Relaxed structures: Pt3PdGeSi3

A uniaxial stress strained Pt3PdGeSi3 along [010]. Positive strain is tensile. Indices refer to the conventional cell of the ordered crystal (Pm). The atoms and the rest of the lattice relaxed, so that the only stress is the imposed one.

Pt3PdGeSi3 (Pm), relaxed in PBEsol (GPAW):
{"group": "Pm", "cell": {"a": 5.617, "b": 3.591, "c": 6.017, "beta": 90.12}, "sites": [["Ge", "1a", 0.6808, 0, 0.0859], ["Pd", "1b", 0.0038, 0.5, 0.193], ["Pt", "1a", 0.0045, 0, 0.8015], ["Pt", "1a", 0.499, 0, 0.6905], ["Pt", "1b", 0.4917, 0.5, 0.3149], ["Si", "1a", 0.1827, 0, 0.4173], ["Si", "1b", 0.3187, 0.5, 0.9163], ["Si", "1b", 0.8188, 0.5, 0.5806]]}

Pt3PdGeSi3 (Pm), -1.2% uniaxial strain along [010], relaxed in PBEsol (GPAW):
{"group": "Pm", "cell": {"a": 5.641, "b": 3.549, "c": 6.046, "beta": 90.12}, "sites": [["Ge", "1a", 0.6811, 0, 0.0836], ["Pd", "1b", 0.004, 0.5, 0.1934], ["Pt", "1a", 0.0049, 0, 0.8018], ["Pt", "1a", 0.4991, 0, 0.6906], ["Pt", "1b", 0.4914, 0.5, 0.3145], ["Si", "1a", 0.1826, 0, 0.4195], ["Si", "1b", 0.3184, 0.5, 0.9182], ["Si", "1b", 0.8186, 0.5, 0.5785]]}

Pt3PdGeSi3 (Pm), -2.4% uniaxial strain along [010], relaxed in PBEsol (GPAW):
{"group": "Pm", "cell": {"a": 5.663, "b": 3.506, "c": 6.074, "beta": 90.13}, "sites": [["Ge", "1a", 0.6812, 0, 0.0812], ["Pd", "1b", 0.0041, 0.5, 0.1938], ["Pt", "1a", 0.0053, 0, 0.8021], ["Pt", "1a", 0.4994, 0, 0.6905], ["Pt", "1b", 0.4911, 0.5, 0.3142], ["Si", "1a", 0.1824, 0, 0.4217], ["Si", "1b", 0.3181, 0.5, 0.9201], ["Si", "1b", 0.8184, 0.5, 0.5764]]}

Pt3PdGeSi3 (Pm), -3.6% uniaxial strain along [010], relaxed in PBEsol (GPAW):
{"group": "Pm", "cell": {"a": 5.691, "b": 3.463, "c": 6.103, "beta": 90.13}, "sites": [["Ge", "1a", 0.6815, 0, 0.0787], ["Pd", "1b", 0.0043, 0.5, 0.1944], ["Pt", "1a", 0.0058, 0, 0.8023], ["Pt", "1a", 0.4995, 0, 0.6905], ["Pt", "1b", 0.4907, 0.5, 0.3137], ["Si", "1a", 0.1824, 0, 0.424], ["Si", "1b", 0.3178, 0.5, 0.922], ["Si", "1b", 0.818, 0.5, 0.5745]]}

Pt3PdGeSi3 (Pm), -3.6% uniaxial strain along [010], other dimensions held, relaxed in PBEsol (GPAW):
{"group": "Pm", "cell": {"a": 5.616, "b": 3.463, "c": 6.018, "beta": 90.12}, "sites": [["Ge", "1a", 0.6799, 0, 0.0804], ["Pd", "1b", 0.0016, 0.5, 0.1927], ["Pt", "1a", 0.0079, 0, 0.8042], ["Pt", "1a", 0.5019, 0, 0.6892], ["Pt", "1b", 0.4888, 0.5, 0.3146], ["Si", "1a", 0.1797, 0, 0.4223], ["Si", "1b", 0.3198, 0.5, 0.9211], ["Si", "1b", 0.8203, 0.5, 0.5755]]}
